Relaxed structures: SnSi4

In SnSi4, one Sn atom in 10 was replaced by In, Sb or Pb. All runs used one cell of 50 atoms, in which the atoms and the lattice relaxed.

SnSi4 (Imm2), relaxed in r2SCAN+rVV10:
{"group": "Imm2", "cell": {"a": 3.99, "b": 20.037, "c": 5.643}, "sites": [["Si", "2a", 0, 0, 0.7465], ["Si", "2b", 0, 0.5, 0.4841], ["Si", "4d", 0, 0.0914, 0.4824], ["Si", "4d", 0, 0.3088, 0.5285], ["Si", "4d", 0, 0.4078, 0.7486], ["Sn", "4d", 0, 0.1963, 0.7503]]}

SnSi4 (Imm2), relaxed in PBEsol0:
{"group": "Imm2", "cell": {"a": 3.972, "b": 19.926, "c": 5.614}, "sites": [["Si", "2a", 0, 0, 0.2534], ["Si", "2b", 0, 0.5, 0.5157], ["Si", "4d", 0, 0.0916, 0.5172], ["Si", "4d", 0, 0.3085, 0.4723], ["Si", "4d", 0, 0.4077, 0.2512], ["Sn", "4d", 0, 0.1963, 0.2497]]}

SnSi4 (Imm2), relaxed in HSE06:
{"group": "Imm2", "cell": {"a": 3.995, "b": 20.053, "c": 5.65}, "sites": [["Si", "2a", 0, 0, 0.2538], ["Si", "2b", 0, 0.5, 0.5158], ["Si", "4d", 0, 0.0915, 0.5175], ["Si", "4d", 0, 0.3087, 0.4718], ["Si", "4d", 0, 0.4078, 0.2514], ["Sn", "4d", 0, 0.1963, 0.2494]]}

In substituting for Sn in SnSi4 (Imm2), 1 in 10, relaxed in r2SCAN:
50
Lattice="7.9419 0.0007 -5.6784 3.9704 -0.0009 11.356 -5.9563 -10.0585 -2.8379" pbc="T T T"
Si 1.985 -8.203 -7.088
Si -1.993 -10.055 -5.581
Si 1.99 -10.052 -5.584
Si -3.975 -10.056 -4.228
Si -0.003 -10.05 -4.237
Sn 0.008 -6.095 -4.248
Sn 3.987 -6.119 -4.249
Si 3.962 -3.847 -3.017
Si -3.968 -8.218 -2.74
Si -0.003 -8.215 -2.74
Si 3.969 -8.222 -2.734
Si -1.987 -8.216 -1.393
Si 1.983 -8.207 -1.403
In -1.985 -3.948 -1.365
Sn 1.956 -3.949 -1.423
Sn 5.952 -3.949 -1.412
Si -1.987 -6.213 -0.193
Si 1.974 -6.208 -0.171
Si 5.956 -6.216 -0.175
Si 1.976 -1.841 0.099
Si 5.953 -1.83 0.088
Si -3.969 -10.054 1.445
Sn -0.021 -6.12 1.428
Sn 3.969 -6.105 1.427
Si 3.969 -1.862 1.429
Si 7.935 -1.856 1.423
Si -0.011 -1.841 1.436
Si -0.002 -3.847 2.659
Si 3.98 -3.849 2.671
Si 7.98 -3.84 2.653
Si 0.002 -8.227 2.939
Si 3.97 -8.218 2.93
Si 3.972 -0.013 2.924
Si 7.947 -0.004 2.926
Si -1.985 -8.214 4.273
Si 1.986 -8.211 4.27
Sn 1.985 -3.953 4.269
Sn 5.99 -3.949 4.258
Si 5.961 -0.002 4.276
Si 9.927 -0.005 4.295
Si 1.987 -6.219 5.508
Si 5.968 -6.211 5.503
Si 1.986 -1.834 5.772
Si 5.968 -1.835 5.769
Si 9.927 -1.843 5.779
Sn -0.002 -6.099 7.111
Si 3.98 -1.858 7.099
Si 7.95 -1.842 7.114
Si 3.934 -3.84 8.331
Si 3.967 -0.009 8.608

In substituting for Sn in SnSi4 (Imm2), 1 in 10, relaxed in PBEsol (doubtful: it relaxed to a cell whose proportions differ from the given one's by over 8%):
50
Lattice="7.9214 0.0007 -5.6632 3.9607 -0.0006 11.3264 -5.9414 -10.0239 -2.8309" pbc="T T T"
Si 1.979 -8.18 -7.072
Si -1.989 -10.021 -5.563
Si 1.985 -10.017 -5.565
Si -3.967 -10.021 -4.221
Si -0.004 -10.015 -4.23
Sn 0.009 -6.074 -4.235
Sn 3.977 -6.1 -4.237
Si 3.953 -3.832 -3.011
Si -3.959 -8.192 -2.731
Si -0.003 -8.189 -2.732
Si 3.959 -8.197 -2.724
Si -1.982 -8.194 -1.392
Si 1.977 -8.184 -1.401
In -1.98 -3.931 -1.357
Sn 1.951 -3.933 -1.422
Sn 5.938 -3.933 -1.407
Si -1.981 -6.191 -0.197
Si 1.969 -6.187 -0.173
Si 5.941 -6.196 -0.176
Si 1.971 -1.833 0.099
Si 5.937 -1.821 0.09
Si -3.958 -10.019 1.438
Sn -0.022 -6.102 1.426
Sn 3.958 -6.085 1.425
Si 3.958 -1.851 1.423
Si -0.011 -1.828 1.43
Si 7.913 -1.844 1.418
Si 0 -3.832 2.649
Si 7.968 -3.823 2.649
Si 3.969 -3.834 2.664
Si 0.002 -8.202 2.933
Si 3.96 -8.192 2.924
Si 3.962 -0.014 2.92
Si 7.927 -0.004 2.922
Sn 5.976 -3.933 4.246
Si -1.98 -8.191 4.26
Si 1.981 -8.189 4.256
Sn 1.978 -3.938 4.262
Si 5.946 -0.002 4.261
Si 9.901 -0.005 4.28
Si 1.983 -6.2 5.494
Si 5.953 -6.191 5.487
Si 1.981 -1.825 5.76
Si 5.954 -1.827 5.755
Si 9.902 -1.835 5.765
Sn -0.003 -6.078 7.095
Si 3.971 -1.847 7.078
Si 7.93 -1.83 7.093
Si 3.918 -3.824 8.313
Si 3.957 -0.01 8.589

In substituting for Sn in SnSi4 (Imm2), 1 in 10, relaxed in HSE06:
50
Lattice="7.9185 0.0008 -5.6775 3.9603 -0.0007 11.3564 -5.9398 -10.0493 -2.8387" pbc="T T T"
Si 1.978 -8.197 -7.089
Si -1.988 -10.045 -5.581
Si 1.984 -10.041 -5.583
Si -3.966 -10.047 -4.228
Si -0.004 -10.039 -4.236
Sn 0.007 -6.092 -4.247
Sn 3.973 -6.114 -4.242
Si 3.946 -3.844 -3.018
Si -3.958 -8.21 -2.742
Si -0.003 -8.207 -2.74
Si 3.957 -8.215 -2.732
Si -1.982 -8.212 -1.394
Si 1.976 -8.2 -1.401
In -1.982 -3.944 -1.353
Sn 1.942 -3.945 -1.418
Sn 5.932 -3.945 -1.409
Si -1.981 -6.211 -0.193
Si 1.966 -6.201 -0.17
Si 5.939 -6.209 -0.176
Si 1.97 -1.839 0.099
Si 5.934 -1.828 0.087
Si -3.957 -10.043 1.445
Sn -0.022 -6.117 1.433
Sn 3.957 -6.099 1.427
Si 3.958 -1.859 1.429
Si -0.01 -1.835 1.439
Si 7.911 -1.85 1.421
Si 7.966 -3.837 2.644
Si -0.003 -3.845 2.658
Si 3.974 -3.848 2.67
Si 0.002 -8.22 2.939
Si 3.959 -8.208 2.928
Si 3.961 -0.014 2.924
Si 7.925 -0.004 2.927
Si -1.979 -8.208 4.274
Si 1.981 -8.206 4.269
Sn 1.981 -3.949 4.27
Sn 5.981 -3.944 4.262
Si 5.944 -0.002 4.277
Si 9.898 -0.004 4.297
Si 1.984 -6.213 5.504
Si 5.956 -6.204 5.501
Si 1.98 -1.832 5.768
Si 5.954 -1.834 5.768
Si 9.901 -1.837 5.783
Sn -0.001 -6.095 7.11
Si 3.968 -1.852 7.097
Si 7.927 -1.838 7.117
Si 3.923 -3.838 8.321
Si 3.956 -0.009 8.608

Sb substituting for Sn in SnSi4 (Imm2), 1 in 10, relaxed in r2SCAN:
50
Lattice="8.0075 -0.0011 -5.6234 4.0107 0.0019 11.2566 -6.0089 -10.0557 -2.8184" pbc="T T T"
Si 1.995 -8.209 -7.028
Sn -0.018 -6.129 -4.223
Sn 3.987 -6.106 -4.217
Si 3.996 -3.843 -2.976
Si -4.01 -8.229 -2.716
Si 0.004 -8.233 -2.714
Si 4.011 -8.225 -2.714
Si 4.011 -0.001 -2.722
Si 8.006 -0.002 -2.72
Si -2.003 -8.212 -1.421
Si 2.004 -8.204 -1.406
Sn 2.006 -3.945 -1.384
Sn 6.001 -3.944 -1.402
Si 2.005 -0.003 -1.392
Si 6.012 -0.008 -1.386
Si 2.011 -6.218 -0.165
Si 6.007 -6.206 -0.157
Si -2 -6.241 -0.148
Si 1.997 -10.051 0.092
Si -2.003 -10.049 0.093
Si 2.012 -1.826 0.105
Si 6.012 -1.839 0.112
Si -0.006 -10.053 1.425
Si 4.006 -10.043 1.406
Sn 0.018 -6.103 1.409
Sn 4.007 -6.116 1.412
Si 0.013 -1.856 1.412
Si 4.011 -1.844 1.417
Si 8.023 -1.841 1.418
Si 4.015 -3.841 2.642
Si 7.991 -3.848 2.643
Si -0.002 -3.842 2.653
Si -0.001 -8.221 2.912
Si 4.007 -8.23 2.922
Si -1.998 -8.196 4.224
Si 2.004 -8.206 4.223
Sn 2.012 -3.94 4.214
Sn 6.001 -3.943 4.239
Si 2.005 0.001 4.236
Si 2.005 -6.209 5.45
Si 6.004 -6.212 5.467
Si -1.995 -10.046 5.716
Si 2.006 -1.832 5.724
Si 6.002 -1.832 5.738
Si 10.017 -1.787 5.746
Sn 0.012 -6.126 7.027
Si 8.001 -1.854 7.043
Si 3.991 -1.839 7.047
Si 4.029 -3.847 8.272
Sb 2.004 -3.941 9.849

Sb substituting for Sn in SnSi4 (Imm2), 1 in 10, relaxed in PBEsol (doubtful: it relaxed to a cell whose proportions differ from the given one's by over 8%):
50
Lattice="7.9884 -0.0028 -5.6068 4.0008 0.0022 11.2229 -5.9929 -10.0239 -2.8106" pbc="T T T"
Si 1.991 -8.191 -7.009
Sn -0.018 -6.112 -4.208
Sn 3.977 -6.089 -4.202
Si 3.986 -3.83 -2.969
Si -4 -8.207 -2.707
Si 0.006 -8.211 -2.705
Si 4.003 -8.204 -2.705
Si 4.003 -0.003 -2.71
Si 7.986 -0.005 -2.709
Si -1.997 -8.192 -1.42
Si 2.001 -8.185 -1.405
Sn 2.002 -3.931 -1.375
Sn 5.986 -3.932 -1.394
Si 2.002 -0.003 -1.393
Si 5.998 -0.01 -1.385
Si 2.008 -6.202 -0.167
Si 5.993 -6.19 -0.159
Si -1.995 -6.223 -0.149
Si -1.997 -10.016 0.097
Si 1.992 -10.02 0.095
Si 2.008 -1.817 0.107
Si 5.999 -1.832 0.114
Si -0.005 -10.022 1.417
Si 3.998 -10.013 1.395
Sn 0.02 -6.085 1.406
Sn 3.999 -6.101 1.412
Si 0.013 -1.845 1.405
Si 4.003 -1.831 1.41
Si 8.005 -1.83 1.412
Si -0.002 -3.827 2.643
Si 4.008 -3.827 2.63
Si 7.97 -3.835 2.631
Si 0 -8.198 2.904
Si 3.998 -8.211 2.915
Si -1.992 -8.175 4.209
Si 1.999 -8.187 4.208
Sn 2.009 -3.925 4.202
Sn 5.987 -3.93 4.23
Si 1.999 0.001 4.219
Si 2.001 -6.191 5.429
Si 5.989 -6.197 5.448
Si -1.988 -10.013 5.702
Si 2.001 -1.823 5.708
Si 5.986 -1.824 5.724
Si 9.993 -1.78 5.73
Sn 0.014 -6.108 7.008
Si 3.981 -1.827 7.025
Si 7.981 -1.844 7.019
Si 4.023 -3.834 8.243
Sb 2 -3.926 9.821

Sb substituting for Sn in SnSi4 (Imm2), 1 in 10, relaxed in HSE06:
50
Lattice="8.0026 0.0048 -5.6199 4.0046 0.0024 11.2445 -6.0097 -10.0353 -2.8123" pbc="T T T"
Si 1.99 -8.188 -7.021
Sn -0.02 -6.115 -4.219
Sn 3.981 -6.087 -4.212
Si 3.991 -3.833 -2.97
Si -4.013 -8.209 -2.711
Si -0.001 -8.211 -2.71
Si 4.002 -8.201 -2.711
Si 4.009 0.001 -2.72
Si 7.999 0.003 -2.719
Si -2.007 -8.191 -1.419
Si 1.998 -8.184 -1.405
Sn 2.002 -3.934 -1.382
Sn 5.994 -3.931 -1.401
Si 2.005 -0.002 -1.393
Si 6.007 -0.005 -1.386
Si 2.005 -6.2 -0.162
Si 5.999 -6.186 -0.156
Si -2.003 -6.22 -0.143
Si -2.008 -10.024 0.095
Si 1.989 -10.026 0.094
Si 2.008 -1.823 0.104
Si 6.006 -1.833 0.111
Si -0.013 -10.03 1.425
Si 3.996 -10.02 1.404
Sn 0.015 -6.088 1.408
Sn 4 -6.1 1.41
Si 0.011 -1.852 1.409
Si 4.007 -1.836 1.414
Si 8.016 -1.832 1.414
Si 4.011 -3.831 2.641
Si 7.983 -3.837 2.642
Si -0.004 -3.834 2.655
Si -0.009 -8.2 2.91
Si 3.996 -8.209 2.918
Si -2.003 -8.18 4.221
Si 1.995 -8.187 4.218
Sn 2.009 -3.93 4.21
Sn 5.994 -3.931 4.235
Si 2.001 0.002 4.23
Si 1.999 -6.192 5.447
Si 5.994 -6.193 5.464
Si -2.001 -10.024 5.713
Si 2.001 -1.828 5.718
Si 5.993 -1.826 5.731
Si 10.006 -1.784 5.738
Sn 0.008 -6.113 7.02
Si 3.985 -1.832 7.038
Si 7.991 -1.848 7.033
Si 4.021 -3.838 8.265
Sb 1.999 -3.933 9.837

Pb substituting for Sn in SnSi4 (Imm2), 1 in 10, relaxed in r2SCAN:
50
Lattice="8.0054 -0.0001 -5.6616 4.0033 0.0003 11.3241 -6.0044 -10.0514 -2.8315" pbc="T T T"
Si 2.003 -8.198 -7.071
Si -2.005 -10.047 -5.567
Si 2.004 -10.047 -5.568
Sn 0.004 -6.11 -4.259
Si -4.005 -10.049 -4.223
Si -0.002 -10.049 -4.226
Sn 3.995 -6.11 -4.241
Si 4.012 -3.843 -2.992
Si -4.004 -8.214 -2.731
Si 0.001 -8.213 -2.732
Si 3.999 -8.218 -2.726
Si -2.001 -8.214 -1.409
Si 2 -8.199 -1.404
Sn 2.01 -3.945 -1.422
Sn 6.008 -3.946 -1.417
Si 2.001 -6.206 -0.163
Si 6.001 -6.211 -0.165
Si -2.002 -6.254 -0.129
Si 2 -1.837 0.099
Si 6.001 -1.834 0.095
Si -4.002 -10.05 1.439
Si 0.002 -10.05 1.435
Si 4.003 -10.041 1.436
Sn 0.008 -6.11 1.42
Sn 4.002 -6.102 1.41
Si 4.002 -1.859 1.423
Si 0.005 -1.847 1.432
Si 8.001 -1.849 1.417
Si 7.971 -3.845 2.643
Si -0.003 -3.844 2.668
Si 3.996 -3.846 2.67
Si 0.004 -8.217 2.934
Si 4.003 -8.207 2.93
Si 4.003 -0.01 2.921
Si 8.005 -0.001 2.921
Sn 1.997 -3.946 4.241
Sn 5.996 -3.944 4.242
Si -2.002 -8.2 4.253
Si 2.003 -8.198 4.257
Si 2 -6.206 5.5
Si 6.009 -6.208 5.496
Si 2.001 -1.838 5.76
Si 6.009 -1.833 5.757
Si 10.008 -1.794 5.79
Sn -0.004 -6.11 7.067
Si 4.008 -1.85 7.078
Si 8.003 -1.846 7.095
Si 4.037 -3.845 8.304
Si 4.004 -0.001 8.582
Pb 2.002 -3.948 9.918

Pb substituting for Sn in SnSi4 (Imm2), 1 in 10, relaxed in PBEsol (doubtful: it relaxed to a cell whose proportions differ from the given one's by over 8%):
50
Lattice="7.9853 -0.0001 -5.6439 3.9934 0.0003 11.2889 -5.9895 -10.0172 -2.8227" pbc="T T T"
Si 1.998 -8.178 -7.051
Si -2 -10.012 -5.544
Si 1.999 -10.012 -5.545
Si -3.995 -10.014 -4.215
Si -0.002 -10.014 -4.219
Sn 0.004 -6.092 -4.242
Sn 3.984 -6.092 -4.222
Si 4.002 -3.827 -2.987
Si -3.994 -8.191 -2.72
Si 0.001 -8.19 -2.721
Si 3.989 -8.195 -2.714
Si -1.996 -8.194 -1.408
Si 1.995 -8.179 -1.403
Sn 2.005 -3.928 -1.413
Sn 5.993 -3.931 -1.407
Si 1.997 -6.188 -0.167
Si 5.986 -6.193 -0.169
Si -1.997 -6.237 -0.132
Si 1.996 -1.825 0.101
Si 5.986 -1.822 0.098
Si -3.991 -10.015 1.43
Si 0.002 -10.015 1.425
Si 3.993 -10.005 1.426
Sn 0.009 -6.092 1.42
Sn 3.992 -6.084 1.41
Si 0.006 -1.833 1.425
Si 3.992 -1.845 1.416
Si 7.982 -1.834 1.41
Si 7.95 -3.828 2.63
Si -0.003 -3.827 2.656
Si 3.986 -3.829 2.657
Si 0.004 -8.194 2.928
Si 3.993 -8.184 2.924
Si 3.993 -0.01 2.917
Si 7.985 -0.001 2.917
Si -1.997 -8.18 4.236
Si 1.998 -8.178 4.241
Sn 1.991 -3.93 4.232
Sn 5.981 -3.928 4.234
Si 1.995 -6.188 5.478
Si 5.994 -6.19 5.474
Si 1.997 -1.827 5.744
Si 5.994 -1.821 5.742
Si 9.983 -1.782 5.775
Sn -0.004 -6.092 7.049
Si 3.998 -1.835 7.053
Si 7.982 -1.832 7.07
Si 4.028 -3.829 8.274
Si 3.994 -0.001 8.56
Pb 1.996 -3.933 9.892

Pb substituting for Sn in SnSi4 (Imm2), 1 in 10, relaxed in r2SCAN+rVV10:
50
Lattice="7.9862 -0.0001 -5.6486 3.9937 0.0003 11.298 -5.99 -10.0293 -2.825" pbc="T T T"
Si 1.998 -8.181 -7.055
Si -2 -10.025 -5.554
Si 2 -10.025 -5.555
Si -3.995 -10.027 -4.215
Si -0.002 -10.027 -4.218
Sn 0.004 -6.096 -4.248
Sn 3.985 -6.096 -4.229
Si 4.003 -3.834 -2.986
Si -3.994 -8.196 -2.725
Si 0.001 -8.195 -2.726
Si 3.99 -8.2 -2.72
Si -1.997 -8.196 -1.406
Si 1.995 -8.182 -1.402
Sn 2.005 -3.936 -1.418
Sn 5.994 -3.938 -1.412
Si 1.996 -6.192 -0.163
Si 5.987 -6.197 -0.165
Si -1.997 -6.241 -0.129
Si 1.996 -1.833 0.098
Si 5.987 -1.83 0.095
Si -3.992 -10.028 1.435
Si 0.002 -10.027 1.43
Si 3.993 -10.018 1.431
Sn 0.008 -6.096 1.418
Sn 3.993 -6.088 1.408
Si 3.992 -1.854 1.419
Si 0.005 -1.842 1.428
Si 7.982 -1.844 1.413
Si 7.953 -3.836 2.637
Si -0.003 -3.835 2.662
Si 3.986 -3.837 2.664
Si 0.004 -8.199 2.927
Si 3.994 -8.188 2.923
Si 3.993 -0.01 2.915
Si 7.986 -0.001 2.915
Si -1.997 -8.182 4.242
Si 1.998 -8.181 4.247
Sn 1.992 -3.937 4.233
Sn 5.982 -3.936 4.233
Si 1.996 -6.192 5.486
Si 5.994 -6.194 5.482
Si 1.996 -1.834 5.747
Si 5.994 -1.829 5.744
Si 9.984 -1.791 5.776
Sn -0.004 -6.096 7.053
Si 3.998 -1.845 7.061
Si 7.984 -1.842 7.078
Si 4.027 -3.836 8.285
Si 3.994 -0.001 8.562
Pb 1.997 -3.94 9.898

Pb substituting for Sn in SnSi4 (Imm2), 1 in 10, relaxed in PBEsol0:
50
Lattice="7.9487 -0.0001 -5.6199 3.9739 0.0003 11.2391 -5.9614 -9.9719 -2.8098" pbc="T T T"
Si 1.989 -8.132 -7.02
Si -1.99 -9.968 -5.526
Si 1.99 -9.968 -5.527
Si -3.976 -9.97 -4.193
Si -0.001 -9.969 -4.197
Sn 0.004 -6.06 -4.225
Sn 3.967 -6.06 -4.209
Si 3.983 -3.818 -2.966
Si -3.975 -8.144 -2.713
Si 0.001 -8.144 -2.714
Si 3.971 -8.148 -2.709
Si -1.987 -8.144 -1.4
Si 1.985 -8.133 -1.396
Sn 1.996 -3.914 -1.41
Sn 5.965 -3.916 -1.406
Si 1.987 -6.152 -0.158
Si 5.959 -6.156 -0.16
Si -1.987 -6.193 -0.127
Si 1.986 -1.827 0.095
Si 5.959 -1.824 0.093
Si -3.973 -9.971 1.427
Si 0.001 -9.97 1.422
Si 3.974 -9.962 1.423
Sn 0.008 -6.06 1.41
Sn 3.974 -6.053 1.401
Si 0.004 -1.835 1.419
Si 3.973 -1.845 1.411
Si 7.945 -1.836 1.405
Si 7.917 -3.82 2.63
Si -0.002 -3.818 2.653
Si 3.968 -3.82 2.654
Si 0.003 -8.148 2.91
Si 3.974 -8.137 2.906
Si 3.974 -0.008 2.898
Si 7.948 -0.001 2.898
Si -1.988 -8.133 4.22
Si 1.988 -8.132 4.223
Sn 1.982 -3.915 4.211
Sn 5.954 -3.914 4.211
Si 1.986 -6.152 5.462
Si 5.965 -6.154 5.458
Si 1.987 -1.828 5.715
Si 5.965 -1.824 5.712
Si 9.936 -1.79 5.74
Sn -0.004 -6.061 7.016
Si 3.978 -1.837 7.024
Si 7.945 -1.835 7.038
Si 4.005 -3.82 8.249
Si 3.975 -0.001 8.517
Pb 1.987 -3.917 9.843

Pb substituting for Sn in SnSi4 (Imm2), 1 in 10, relaxed in HSE06:
50
Lattice="7.9967 -0.0001 -5.6553 3.9979 0.0003 11.31 -5.9973 -10.0364 -2.8276" pbc="T T T"
Si 2.001 -8.186 -7.062
Si -2.002 -10.032 -5.561
Si 2.002 -10.032 -5.561
Sn 0.004 -6.101 -4.254
Si -4 -10.034 -4.218
Si -0.001 -10.034 -4.221
Sn 3.991 -6.101 -4.237
Si 4.007 -3.84 -2.987
Si -3.999 -8.2 -2.728
Si 0.001 -8.2 -2.729
Si 3.995 -8.204 -2.724
Si -1.999 -8.2 -1.407
Si 1.998 -8.187 -1.403
Sn 2.008 -3.939 -1.42
Sn 6.001 -3.94 -1.416
Si 1.999 -6.195 -0.162
Si 5.995 -6.199 -0.164
Si -1.999 -6.239 -0.13
Si 1.998 -1.835 0.098
Si 5.995 -1.833 0.095
Si -3.997 -10.035 1.438
Si 0.002 -10.035 1.433
Si 3.998 -10.026 1.434
Sn 0.008 -6.101 1.418
Sn 3.998 -6.093 1.408
Si 3.997 -1.855 1.421
Si 0.004 -1.845 1.429
Si 7.992 -1.847 1.415
Si 7.964 -3.841 2.643
Si -0.002 -3.84 2.666
Si 3.992 -3.842 2.668
Si 0.003 -8.203 2.93
Si 3.998 -8.193 2.926
Si 3.998 -0.009 2.917
Si 7.996 -0.001 2.917
Si -2 -8.187 4.247
Sn 1.994 -3.94 4.236
Sn 5.989 -3.938 4.236
Si 2 -8.186 4.251
Si 1.998 -6.195 5.494
Si 6.001 -6.197 5.49
Si 6.001 -1.832 5.749
Si 1.999 -1.837 5.753
Si 9.996 -1.797 5.779
Sn -0.004 -6.101 7.059
Si 4.003 -1.847 7.069
Si 7.993 -1.844 7.084
Si 4.03 -3.841 8.297
Si 3.999 0 8.571
Pb 1.999 -3.942 9.904
